Relaxed structures: YWN3

One point defect at a time was put into YWN3: Y vacancy; W-on-Y antisite; Y-on-W antisite. The perfect cell has 40 atoms. Its lattice was held, and the atoms relaxed.

A neutral Y vacancy in YWN3 (R3c), 40-atom cell, spin-polarized, relaxed in r2SCAN:
{"group": "R3", "cell": {"a": 11.088, "c": 13.777}, "sites": [["N", "9b", 0.0017, 0.2881, 0.968], ["N", "9b", 0.0018, 0.7092, 0.4673], ["N", "9b", 0.0028, 0.7809, 0.9695], ["N", "9b", 0.0037, 0.2107, 0.4659], ["N", "9b", 0.0432, 0.8783, 0.6331], ["N", "9b", 0.0466, 0.1714, 0.144], ["N", "9b", 0.1676, 0.1242, 0.3032], ["N", "9b", 0.1711, 0.0473, 0.7983], ["W", "3a", 0, 0, 0.2402], ["W", "3a", 0, 0, 0.741], ["W", "9b", 0.0001, 0.4987, 0.2379], ["W", "9b", 0.0059, 0.5024, 0.7412], ["Y", "3a", 0, 0, 0.4917], ["Y", "9b", 0.001, 0.5009, 0.499], ["Y", "9b", 0.0031, 0.5008, 0.9973]]}

A neutral Y vacancy in YWN3 (R3c), 40-atom cell, spin-polarized, relaxed in PBEsol (doubtful):
{"group": "R3", "cell": {"a": 11.046, "c": 13.593}, "sites": [["N", "9b", 0.0016, 0.2103, 0.4678], ["N", "9b", 0.0026, 0.2883, 0.9695], ["N", "9b", 0.005, 0.7825, 0.969], ["N", "9b", 0.0057, 0.7098, 0.4668], ["N", "9b", 0.0426, 0.8784, 0.6332], ["N", "9b", 0.0499, 0.1702, 0.1457], ["N", "9b", 0.1682, 0.1244, 0.3053], ["N", "9b", 0.1716, 0.0445, 0.7978], ["W", "3a", 0, 0, 0.2399], ["W", "3a", 0, 0, 0.737], ["W", "9b", 0.0048, 0.5029, 0.7392], ["W", "9b", 0.1666, 0.8281, 0.5707], ["Y", "3a", 0, 0, 0.4958], ["Y", "9b", 0.1649, 0.3339, 0.8309], ["Y", "9b", 0.166, 0.3335, 0.3289]]}

A neutral W-on-Y antisite in YWN3 (R3c), 40-atom cell, relaxed in r2SCAN:
{"group": "R3", "cell": {"a": 11.088, "c": 13.777}, "sites": [["N", "9b", 0.0022, 0.2173, 0.4722], ["N", "9b", 0.0344, 0.16, 0.1415], ["N", "9b", 0.0354, 0.6709, 0.1385], ["N", "9b", 0.0391, 0.8713, 0.6283], ["N", "9b", 0.0437, 0.3767, 0.6374], ["N", "9b", 0.1644, 0.1617, 0.973], ["N", "9b", 0.1714, 0.0486, 0.7921], ["N", "9b", 0.172, 0.124, 0.311], ["W", "3a", 0, 0, 0.0247], ["W", "3a", 0, 0, 0.2365], ["W", "3a", 0, 0, 0.7344], ["W", "9b", 0.001, 0.5019, 0.7357], ["W", "9b", 0.0041, 0.4955, 0.2316], ["Y", "3a", 0, 0, 0.4896], ["Y", "9b", 0.0025, 0.4998, 0.993], ["Y", "9b", 0.006, 0.4976, 0.4986]]}

A neutral W-on-Y antisite in YWN3 (R3c), 40-atom cell, relaxed in PBEsol:
{"group": "R3", "cell": {"a": 11.046, "c": 13.593}, "sites": [["N", "9b", 0.0009, 0.2887, 0.971], ["N", "9b", 0.0023, 0.2178, 0.4724], ["N", "9b", 0.0342, 0.671, 0.1414], ["N", "9b", 0.0343, 0.1606, 0.144], ["N", "9b", 0.0388, 0.8729, 0.6286], ["N", "9b", 0.1647, 0.161, 0.9736], ["N", "9b", 0.1714, 0.1254, 0.3132], ["N", "9b", 0.1733, 0.0507, 0.7916], ["W", "3a", 0, 0, 0.0278], ["W", "3a", 0, 0, 0.2379], ["W", "3a", 0, 0, 0.7318], ["W", "9b", 0.0016, 0.5016, 0.7347], ["W", "9b", 0.0029, 0.4979, 0.2302], ["Y", "3a", 0, 0, 0.4867], ["Y", "9b", 0.0011, 0.4978, 0.9893], ["Y", "9b", 0.0077, 0.4968, 0.4969]]}

A neutral Y-on-W antisite in YWN3 (R3c), 40-atom cell, spin-polarized, relaxed in r2SCAN:
{"group": "R3", "cell": {"a": 11.088, "c": 13.777}, "sites": [["N", "9b", 0.0062, 0.2048, 0.4659], ["N", "9b", 0.0324, 0.1693, 0.124], ["N", "9b", 0.0385, 0.3707, 0.6328], ["N", "9b", 0.0435, 0.8795, 0.6399], ["N", "9b", 0.0446, 0.6677, 0.14], ["N", "9b", 0.1251, 0.6701, 0.6383], ["N", "9b", 0.1697, 0.0494, 0.8049], ["N", "9b", 0.1774, 0.7152, 0.9627], ["W", "3a", 0, 0, 0.7445], ["W", "9b", 0.0028, 0.5009, 0.2412], ["W", "9b", 0.17, 0.8282, 0.0737], ["Y", "3a", 0, 0, 0.0003], ["Y", "3a", 0, 0, 0.2321], ["Y", "3a", 0, 0, 0.5111], ["Y", "9b", 0.0048, 0.5029, 0.4942], ["Y", "9b", 0.1659, 0.8281, 0.3347]]}

A neutral Y-on-W antisite in YWN3 (R3c), 40-atom cell, spin-polarized, relaxed in PBEsol (doubtful):
{"group": "R3", "cell": {"a": 11.046, "c": 13.593}, "sites": [["N", "9b", 0.0001, 0.7118, 0.4744], ["N", "9b", 0.0031, 0.2981, 0.9676], ["N", "9b", 0.0066, 0.2065, 0.4689], ["N", "9b", 0.0305, 0.169, 0.1208], ["N", "9b", 0.044, 0.8804, 0.6419], ["N", "9b", 0.127, 0.6722, 0.6404], ["N", "9b", 0.1701, 0.049, 0.807], ["N", "9b", 0.1794, 0.713, 0.9623], ["W", "3a", 0, 0, 0.7432], ["W", "9b", 0.0014, 0.5005, 0.241], ["W", "9b", 0.172, 0.8268, 0.0703], ["Y", "3a", 0, 0, 0.2295], ["Y", "3a", 0, 0, 0.5097], ["Y", "3a", 0, 0, 0.9947], ["Y", "9b", 0.0047, 0.5041, 0.4942], ["Y", "9b", 0.1656, 0.8281, 0.3337]]}
